Relaxed structures: Ca2PbSnO6

The outermost plane of O on both faces of a (010) film of Ca2PbSnO6 was replaced by S or Se. The film has 40 atoms in its cell. They relaxed, at the in-plane lattice that an earlier step gave it.

A (010) film of Ca2PbSnO6, about 12 Å thick (on the ordered crystal's own axes), relaxed in PBEsol:
40
Lattice="5.5808 0.0001 0 -0.0068 8.0256 0 0 0 24.0692" pbc="T T F"
O 1.816 0.036 6.624
O 1.829 3.758 6.968
O 4.907 2.09 7.309
Ca 2.613 5.927 7.409
Pb 0.082 0.074 7.696
Ca 2.743 1.842 7.758
Sn 0.11 3.865 7.899
O 0.4 5.924 7.876
O 3.825 7.596 8.7
O 3.936 4.535 8.787
O 1.159 0.619 9.463
O 0.838 3.675 9.78
O 3.506 1.975 10.193
Ca 5.465 5.982 10.226
Sn 2.817 0.053 10.532
Pb 2.813 3.97 10.568
O 2.175 6.119 10.734
Ca 0.075 1.923 11.037
O 4.557 7.667 11.563
O 4.502 4.603 11.837
O 1.715 0.59 12.232
O 1.77 3.654 12.506
Ca 2.862 5.936 13.033
O 4.969 2.106 13.335
Sn 0.023 4.065 13.537
Pb 0.019 7.983 13.501
Ca 2.678 1.969 13.844
O 0.712 5.987 13.876
O 3.625 7.688 14.289
O 3.946 4.632 14.607
O 1.149 0.522 15.282
O 1.038 3.583 15.369
O 3.193 1.911 16.193
Sn 2.897 7.878 16.17
Ca 5.53 5.855 16.311
Pb 2.869 4.087 16.373
Ca 5.407 1.914 16.66
O 2.113 6.103 16.76
O 4.616 7.771 17.101
O 4.603 4.049 17.445

A (010) film of Ca2PbSnO6, about 12 Å thick (on the ordered crystal's own axes), relaxed in r2SCAN:
40
Lattice="5.5808 0.0001 0 -0.0068 8.0256 0 0 0 24.0692" pbc="T T F"
O 1.815 0.071 6.641
O 1.798 3.784 6.895
O 4.917 2.095 7.329
Ca 2.618 5.94 7.388
Pb 0.077 0.084 7.698
Ca 2.736 1.903 7.767
Sn 0.104 3.888 7.861
O 0.384 5.935 7.861
O 3.84 7.597 8.723
O 3.922 4.49 8.755
O 1.137 0.553 9.495
O 0.886 3.647 9.706
O 3.486 1.969 10.227
Ca 5.476 5.999 10.222
Sn 2.82 0.046 10.534
Pb 2.82 3.976 10.566
O 2.198 6.106 10.723
Ca 0.088 1.946 11.034
O 4.526 7.643 11.601
O 4.521 4.559 11.815
O 1.734 0.547 12.254
O 1.739 3.63 12.469
Ca 2.875 5.959 13.035
O 4.992 2.093 13.346
Sn 0.026 4.059 13.536
Pb 0.027 7.988 13.503
Ca 2.689 1.986 13.847
O 0.692 5.982 13.842
O 3.673 7.659 14.363
O 3.924 4.566 14.574
O 1.134 0.477 15.314
O 1.053 3.584 15.346
O 3.178 1.922 16.208
Sn 2.891 7.901 16.208
Ca 5.523 5.916 16.303
Pb 2.864 4.097 16.371
Ca 5.411 1.927 16.681
O 2.123 6.108 16.74
O 4.585 7.797 17.174
O 4.602 4.084 17.428

A (010) film of Ca2PbSnO6, about 12 Å thick (on the ordered crystal's own axes), with S for the outermost O, relaxed in PBEsol:
40
Lattice="5.5808 0.0001 0 -0.0068 8.0256 0 0 0 23.8174" pbc="T T F"
S 1.701 0.054 5.724
O 1.843 3.747 6.886
O 4.894 2.143 7.288
Ca 2.656 5.814 7.286
Pb 0.027 0.054 7.481
Ca 2.757 1.896 7.709
Sn 0.13 3.884 7.826
O 0.465 5.926 7.861
O 3.743 7.647 8.468
O 3.959 4.566 8.739
O 1.179 0.59 9.225
O 0.858 3.668 9.708
O 3.471 1.974 10.08
Ca 5.506 5.961 10.148
Sn 2.814 0.026 10.369
Pb 2.824 3.974 10.501
O 2.188 6.114 10.677
Ca 0.064 1.868 10.836
O 4.591 7.703 11.356
O 4.497 4.621 11.774
O 1.71 0.608 12.043
O 1.804 3.69 12.461
Ca 2.851 5.881 12.982
O 4.982 2.102 13.14
Pb 0.03 7.987 13.316
Sn 0.02 4.038 13.448
Ca 2.719 1.949 13.67
O 0.677 5.987 13.737
O 3.645 7.681 14.109
O 3.966 4.603 14.592
O 1.172 0.553 15.079
O 0.956 3.635 15.349
O 3.259 1.913 15.956
Sn 2.917 7.896 15.991
Ca 5.544 5.909 16.108
Pb 2.814 4.067 16.336
Ca 5.45 1.802 16.532
O 2.1 6.156 16.529
O 4.63 7.759 16.931
S 4.488 4.067 18.093

A (010) film of Ca2PbSnO6, about 12 Å thick (on the ordered crystal's own axes), with S for the outermost O, relaxed in r2SCAN:
40
Lattice="5.5808 0.0001 0 -0.0068 8.0256 0 0 0 23.8174" pbc="T T F"
S 1.704 0.082 5.725
O 1.818 3.762 6.833
O 4.904 2.141 7.314
Ca 2.661 5.823 7.267
Pb 0.026 0.061 7.479
Ca 2.751 1.942 7.727
Sn 0.124 3.899 7.795
O 0.446 5.929 7.84
O 3.77 7.64 8.502
O 3.946 4.521 8.712
O 1.171 0.549 9.243
O 0.897 3.651 9.647
O 3.454 1.972 10.117
Ca 5.505 5.978 10.136
Sn 2.815 0.026 10.372
Pb 2.826 3.981 10.499
O 2.206 6.11 10.656
Ca 0.072 1.89 10.839
O 4.564 7.69 11.39
O 4.507 4.586 11.755
O 1.72 0.573 12.062
O 1.777 3.677 12.427
Ca 2.859 5.903 12.979
O 4.999 2.097 13.161
Pb 0.033 7.994 13.319
Sn 0.021 4.038 13.446
Ca 2.718 1.965 13.681
O 0.66 5.985 13.7
O 3.684 7.664 14.17
O 3.958 4.562 14.575
O 1.159 0.508 15.105
O 0.983 3.627 15.316
O 3.24 1.916 15.978
Sn 2.911 7.912 16.023
Ca 5.538 5.955 16.09
Pb 2.813 4.074 16.338
O 2.111 6.153 16.503
Ca 5.455 1.81 16.55
O 4.605 7.775 16.985
S 4.491 4.095 18.093

A (010) film of Ca2PbSnO6, about 12 Å thick (on the ordered crystal's own axes), with Se for the outermost O, relaxed in PBEsol:
40
Lattice="5.5808 0.0001 0 -0.0068 8.0256 0 0 0 23.8174" pbc="T T F"
Se 1.7 0.053 5.54
O 1.848 3.743 6.892
O 4.893 2.154 7.296
Ca 2.669 5.799 7.299
Pb 0.016 0.052 7.459
Ca 2.762 1.905 7.73
Sn 0.135 3.888 7.831
O 0.475 5.927 7.867
O 3.731 7.653 8.459
O 3.965 4.568 8.754
O 1.177 0.584 9.206
O 0.861 3.668 9.714
O 3.463 1.974 10.083
Ca 5.508 5.961 10.151
Sn 2.809 0.021 10.363
Pb 2.824 3.975 10.513
O 2.186 6.114 10.687
Ca 0.06 1.861 10.821
O 4.592 7.707 11.345
O 4.494 4.626 11.784
O 1.707 0.613 12.033
O 1.805 3.694 12.473
Ca 2.847 5.874 12.996
O 4.98 2.101 13.131
Pb 0.03 7.988 13.304
Sn 0.015 4.034 13.454
Ca 2.721 1.948 13.666
O 0.669 5.987 13.734
O 3.648 7.681 14.103
O 3.964 4.597 14.611
O 1.178 0.555 15.064
O 0.944 3.64 15.358
O 3.268 1.914 15.95
Sn 2.922 7.901 15.987
Ca 5.549 5.918 16.088
Pb 2.803 4.065 16.359
Ca 5.463 1.786 16.519
O 2.099 6.167 16.521
O 4.636 7.755 16.925
Se 4.487 4.066 18.277

A (010) film of Ca2PbSnO6, about 12 Å thick (on the ordered crystal's own axes), with Se for the outermost O, relaxed in r2SCAN:
40
Lattice="5.5808 0.0001 0 -0.0068 8.0256 0 0 0 23.8174" pbc="T T F"
Se 1.697 0.078 5.536
O 1.824 3.757 6.84
O 4.904 2.151 7.324
Ca 2.673 5.807 7.279
Pb 0.015 0.059 7.457
Ca 2.756 1.949 7.747
Sn 0.129 3.903 7.8
O 0.456 5.929 7.847
O 3.759 7.646 8.492
O 3.952 4.524 8.728
O 1.169 0.544 9.223
O 0.901 3.65 9.653
O 3.446 1.972 10.12
Ca 5.507 5.978 10.139
Sn 2.811 0.022 10.366
Pb 2.826 3.982 10.51
O 2.204 6.11 10.664
Ca 0.068 1.883 10.825
O 4.565 7.695 11.379
O 4.504 4.59 11.765
O 1.717 0.577 12.052
O 1.778 3.682 12.438
Ca 2.855 5.896 12.992
O 4.998 2.097 13.153
Pb 0.032 7.995 13.307
Sn 0.017 4.035 13.452
Ca 2.72 1.965 13.678
O 0.653 5.985 13.698
O 3.688 7.663 14.164
O 3.956 4.557 14.595
O 1.165 0.511 15.09
O 0.972 3.633 15.326
O 3.25 1.917 15.97
Sn 2.916 7.916 16.017
Ca 5.543 5.962 16.071
Pb 2.803 4.072 16.361
Ca 5.467 1.794 16.539
O 2.11 6.164 16.493
O 4.611 7.77 16.977
Se 4.485 4.091 18.282
